Relaxed structures: C

The amount of Cl in C was varied, by putting it in place of one C atom (site 2 of 2) in cells of 64, 36 and 16 atoms. In each cell the atoms and the lattice relaxed.

C (P63/mmc), relaxed in vdW-DF2 (VASP):
{"group": "P6_3/mmc", "cell": {"a": 2.477, "c": 7.019}, "sites": [["C", "2b", 0, 0, 0.25], ["C", "2c", "1/3", "2/3", 0.25]]}

Cl substituting for C (site 2 of 2) in C (P63/mmc), 1.56% Cl, relaxed in r2SCAN+rVV10 (our DFT code) (doubtful: the cell's symmetry or starting geometry may have kept it from a lower structure):
{"group": "Imm2", "cell": {"a": 9.894, "b": 13.335, "c": 8.568}, "sites": [["C", "2a", 0, 0, 0.5018], ["C", "2a", 0, 0, 0.6653], ["C", "2a", 0, 0, 0.9682], ["C", "2b", 0, 0.5, 0.0025], ["C", "2b", 0, 0.5, 0.1688], ["C", "2b", 0, 0.5, 0.5006], ["C", "2b", 0, 0.5, 0.6671], ["C", "4c", 0.1207, 0.5, 0.7522], ["C", "4c", 0.1229, 0.5, 0.9185], ["C", "4c", 0.1236, 0.5, 0.2518], ["C", "4c", 0.1239, 0.5, 0.4176], ["C", "4c", 0.1272, 0, 0.7457], ["C", "4c", 0.1289, 0, 0.4247], ["C", "4c", 0.1293, 0, 0.9099], ["C", "4c", 0.1495, 0, 0.2668], ["C", "4c", 0.2427, 0.5, 0.6663], ["C", "4c", 0.2458, 0.5, 0.0045], ["C", "4c", 0.247, 0.5, 0.1678], ["C", "4c", 0.2477, 0.5, 0.4995], ["C", "4d", 0, 0.2493, 0.3326], ["C", "4d", 0, 0.2496, 0.9992], ["C", "4d", 0, 0.2499, 0.4993], ["C", "4d", 0, 0.25, 0.8324], ["C", "8e", 0.125, 0.2501, 0.5825], ["C", "8e", 0.125, 0.2502, 0.7492], ["C", "8e", 0.125, 0.2494, 0.2493], ["C", "8e", 0.125, 0.2494, 0.0825], ["C", "8e", 0.2499, 0.2501, 0.4992], ["C", "8e", 0.2499, 0.2503, 0.8326], ["Cl", "2a", 0, 0, 0.1673]]}

Cl substituting for C (site 2 of 2) in C (P63/mmc), 1.56% Cl, relaxed in rVV10 (our DFT code) (doubtful: the cell's symmetry or starting geometry may have kept it from a lower structure):
{"group": "Imm2", "cell": {"a": 9.956, "b": 13.469, "c": 8.622}, "sites": [["C", "2a", 0, 0, 0.5015], ["C", "2a", 0, 0, 0.6648], ["C", "2a", 0, 0, 0.9672], ["C", "2b", 0, 0.5, 0.0022], ["C", "2b", 0, 0.5, 0.1686], ["C", "2b", 0, 0.5, 0.5003], ["C", "2b", 0, 0.5, 0.6668], ["C", "4c", 0.1206, 0.5, 0.752], ["C", "4c", 0.1228, 0.5, 0.9183], ["C", "4c", 0.1235, 0.5, 0.2515], ["C", "4c", 0.1239, 0.5, 0.4173], ["C", "4c", 0.1272, 0, 0.7452], ["C", "4c", 0.129, 0, 0.4245], ["C", "4c", 0.1294, 0, 0.9094], ["C", "4c", 0.1499, 0, 0.2668], ["C", "4c", 0.2425, 0.5, 0.666], ["C", "4c", 0.2457, 0.5, 0.0043], ["C", "4c", 0.2469, 0.5, 0.1675], ["C", "4c", 0.2477, 0.5, 0.4992], ["C", "4d", 0, 0.2494, 0.3329], ["C", "4d", 0, 0.2496, 0.9995], ["C", "4d", 0, 0.2499, 0.4996], ["C", "4d", 0, 0.25, 0.8327], ["C", "8e", 0.125, 0.2501, 0.5828], ["C", "8e", 0.125, 0.2502, 0.7495], ["C", "8e", 0.125, 0.2494, 0.2496], ["C", "8e", 0.125, 0.2495, 0.0828], ["C", "8e", 0.2499, 0.2501, 0.4995], ["C", "8e", 0.25, 0.2503, 0.8329], ["Cl", "2a", 0, 0, 0.167]]}

Cl substituting for C (site 2 of 2) in C (P63/mmc), 1.56% Cl, relaxed in vdW-DF2 (VASP) (doubtful: the cell's symmetry or starting geometry may have kept it from a lower structure):
{"group": "Imm2", "cell": {"a": 9.987, "b": 14.008, "c": 8.648}, "sites": [["C", "2a", 0, 0, 0.5009], ["C", "2a", 0, 0, 0.6641], ["C", "2a", 0, 0, 0.9655], ["C", "2b", 0, 0.5, 0.002], ["C", "2b", 0, 0.5, 0.1684], ["C", "2b", 0, 0.5, 0.5], ["C", "2b", 0, 0.5, 0.6666], ["C", "4c", 0.1204, 0.5, 0.7517], ["C", "4c", 0.1226, 0.5, 0.9181], ["C", "4c", 0.1235, 0.5, 0.2513], ["C", "4c", 0.1239, 0.5, 0.417], ["C", "4c", 0.1274, 0, 0.7445], ["C", "4c", 0.1293, 0, 0.9087], ["C", "4c", 0.1294, 0, 0.4241], ["C", "4c", 0.1509, 0, 0.267], ["C", "4c", 0.2423, 0.5, 0.666], ["C", "4c", 0.2455, 0.5, 0.0041], ["C", "4c", 0.2468, 0.5, 0.1671], ["C", "4c", 0.2477, 0.5, 0.4989], ["C", "4d", 0, 0.2493, 0.3332], ["C", "4d", 0, 0.2495, 0.9998], ["C", "4d", 0, 0.2498, 0.5], ["C", "4d", 0, 0.2499, 0.8331], ["C", "8e", 0.125, 0.25, 0.5832], ["C", "8e", 0.125, 0.2501, 0.7499], ["C", "8e", 0.125, 0.2494, 0.2499], ["C", "8e", 0.125, 0.2494, 0.0832], ["C", "8e", 0.2499, 0.2501, 0.4999], ["C", "8e", 0.25, 0.2503, 0.8332], ["Cl", "2a", 0, 0, 0.1666]]}

Cl substituting for C (site 2 of 2) in C (P63/mmc), 2.78% Cl, spin-polarized, relaxed in r2SCAN+rVV10 (our DFT code) (doubtful: the cells may differ in a second way, such as a distortion that only some of them made, so their differences needn't come from the stated change):
{"group": "R3m", "cell": {"a": 7.409, "c": 20.82}, "sites": [["C", "3a", 0, 0, 0.3616], ["C", "3a", 0, 0, 0.7023], ["C", "9b", 0.1108, 0.5554, 0.5259], ["C", "9b", 0.111, 0.222, 0.5267], ["C", "9b", 0.1111, 0.2221, 0.1934], ["C", "9b", 0.2119, 0.4238, 0.6974], ["C", "9b", 0.2205, 0.1103, 0.3622], ["C", "9b", 0.2218, 0.1109, 0.7016], ["C", "9b", 0.2219, 0.111, 0.1932], ["C", "9b", 0.2221, 0.4442, 0.5258], ["C", "9b", 0.2222, 0.4444, 0.1935], ["C", "18c", 0.0016, 0.3372, 0.0315], ["Cl", "3a", 0, 0, 0.9883]]}

Cl substituting for C (site 2 of 2) in C (P63/mmc), 2.78% Cl, spin-polarized, relaxed in rVV10 (our DFT code) (doubtful: the cells may differ in a second way, such as a distortion that only some of them made, so their differences needn't come from the stated change):
{"group": "R3m", "cell": {"a": 7.454, "c": 21.095}, "sites": [["C", "3a", 0, 0, 0.0288], ["C", "3a", 0, 0, 0.3697], ["C", "9b", 0.1108, 0.5554, 0.1921], ["C", "9b", 0.111, 0.222, 0.1929], ["C", "9b", 0.1111, 0.2221, 0.8597], ["C", "9b", 0.2116, 0.4233, 0.3645], ["C", "9b", 0.2206, 0.1103, 0.0295], ["C", "9b", 0.2217, 0.1109, 0.369], ["C", "9b", 0.2219, 0.111, 0.8595], ["C", "9b", 0.2221, 0.4442, 0.192], ["C", "9b", 0.2222, 0.4444, 0.8597], ["C", "18c", 0.0015, 0.337, 0.6987], ["Cl", "3a", 0, 0, 0.653]]}

Cl substituting for C (site 2 of 2) in C (P63/mmc), 6.25% Cl, relaxed in r2SCAN+rVV10 (our DFT code) (doubtful: the cell's symmetry or starting geometry may have kept it from a lower structure):
{"group": "P-6m2", "cell": {"a": 5.061, "c": 6.666}, "sites": [["C", "1c", "1/3", "2/3", 0], ["C", "1d", "1/3", "2/3", 0.5], ["C", "1f", "2/3", "1/3", 0.5], ["C", "3j", 0.0035, 0.5018, 0], ["C", "3j", 0.3809, 0.1904, 0], ["C", "3k", 0.1668, 0.3336, 0.5], ["C", "3k", 0.3336, 0.1668, 0.5], ["Cl", "1a", 0, 0, 0]]}

Cl substituting for C (site 2 of 2) in C (P63/mmc), 6.25% Cl, relaxed in rVV10 (our DFT code) (doubtful: the cell's symmetry or starting geometry may have kept it from a lower structure):
{"group": "P-6m2", "cell": {"a": 5.097, "c": 6.743}, "sites": [["C", "1c", "1/3", "2/3", 0], ["C", "1d", "1/3", "2/3", 0.5], ["C", "1f", "2/3", "1/3", 0.5], ["C", "3j", 0.0035, 0.5017, 0], ["C", "3j", 0.3819, 0.191, 0], ["C", "3k", 0.1668, 0.3336, 0.5], ["C", "3k", 0.3336, 0.1668, 0.5], ["Cl", "1a", 0, 0, 0]]}

Cl substituting for C (site 2 of 2) in C (P63/mmc), 6.25% Cl, relaxed in LDA (ABINIT) (doubtful: the cell's symmetry or starting geometry may have kept it from a lower structure):
{"group": "P-6m2", "cell": {"a": 5.043, "c": 6.603}, "sites": [["C", "1c", "1/3", "2/3", 0], ["C", "1d", "1/3", "2/3", 0.5], ["C", "1f", "2/3", "1/3", 0.5], ["C", "3j", 0.0043, 0.5021, 0], ["C", "3j", 0.3799, 0.19, 0], ["C", "3k", 0.1668, 0.3336, 0.5], ["C", "3k", 0.3336, 0.1668, 0.5], ["Cl", "1a", 0, 0, 0]]}

Cl substituting for C (site 2 of 2) in C (P63/mmc), 6.25% Cl, relaxed in vdW-DF2 (VASP) (doubtful: the cell's symmetry or starting geometry may have kept it from a lower structure):
{"group": "P-6m2", "cell": {"a": 5.119, "c": 7.003}, "sites": [["C", "1c", "1/3", "2/3", 0], ["C", "1d", "1/3", "2/3", 0.5], ["C", "1f", "2/3", "1/3", 0.5], ["C", "3j", 0.0026, 0.5013, 0], ["C", "3j", 0.383, 0.1915, 0], ["C", "3k", 0.1668, 0.3336, 0.5], ["C", "3k", 0.3336, 0.1668, 0.5], ["Cl", "1a", 0, 0, 0]]}
